Crystal record: CaLaAl2Si2 (P-3m1)

The starting structure is a calculated one from the Alexandria database (agm004743679).

Method
r2SCAN: meta-GGA DFT (our DFT code), gave the structure
HSE06: hybrid DFT (our DFT code), relaxed for itself

Computing times, on virtual CPUs of a shared AMD EPYC server
Method | k-points | One run
r2SCAN (our DFT code) | 10×10×4 | 42 s on 1 CPU
LAK (VASP) | 10×10×4 | not given
TM (VASP) | 10×10×4 | not given
HSE06 (our DFT code) | 8×8×3 | 37 s on 2 CPUs
One run is the wall time to compute the 6-atom cell from scratch, at fixed geometry with those k-points, plus any analysis of its bands, orbitals and charges, which differs between methods.

The plasma energy is the unscreened one, from the bands' slopes on the Fermi surface, which was sampled on a fine grid of its own, and not on the k-mesh. It is not the plasmon's energy, which is shifted by transitions between bands. Among metals that have been measured, Drude fits to optical data mostly come within 10% of such values for simple and noble metals. They are up to about 40% lower for transition metals and their compounds, and lower still for strongly correlated ones. The mean over directions is a root mean square. The resistivity is only the part that phonons cause in a perfect, ordered crystal, by the Boltzmann equation with harmonic phonons and no thermal expansion. In tests, half of 74 compounds measured 1.1 to 2 times r2SCAN's value, or 1.2 to 2.1 times PBEsol's, in part from their defects. A quarter measured more, carbides often several times as much, and a few about a third less than was computed. The mean over directions is the inverse of the mean conductivity, and is near a polycrystal's value. HSE06 tends to make a metal's bands too wide and its moments too large, so a GGA is often nearer to measurement.

Structure
The crystal is trigonal (P-3m1). Its primitive cell in fractional coordinates:
a, b, c = 4.204, 4.204, 8.91 Å; α, β, γ = 90°, 90°, 120°
Al 0.3333 0.6667 0.2488
Al 0.6667 0.3333 0.7512
Si 0.3333 0.6667 0.7608
Si 0.6667 0.3333 0.2392
Ca 0 0 0
La 0 0 0.5

Properties
Property | r2SCAN | HSE06
Formation energy (eV/atom) | −0.563 | −0.546
Volume per atom (Å³) | 22.73 | 22.56
Resistivity from phonons at 300 K (mean over directions), in μΩ cm | 57.1 | n/a
Drude plasma energy (mean over directions), in eV | 3.41 | n/a

It has no band gap in r2SCAN. It has none in HSE06 either.

Stability
At 0 K, r2SCAN finds no imaginary vibration in a supercell of 192 atoms.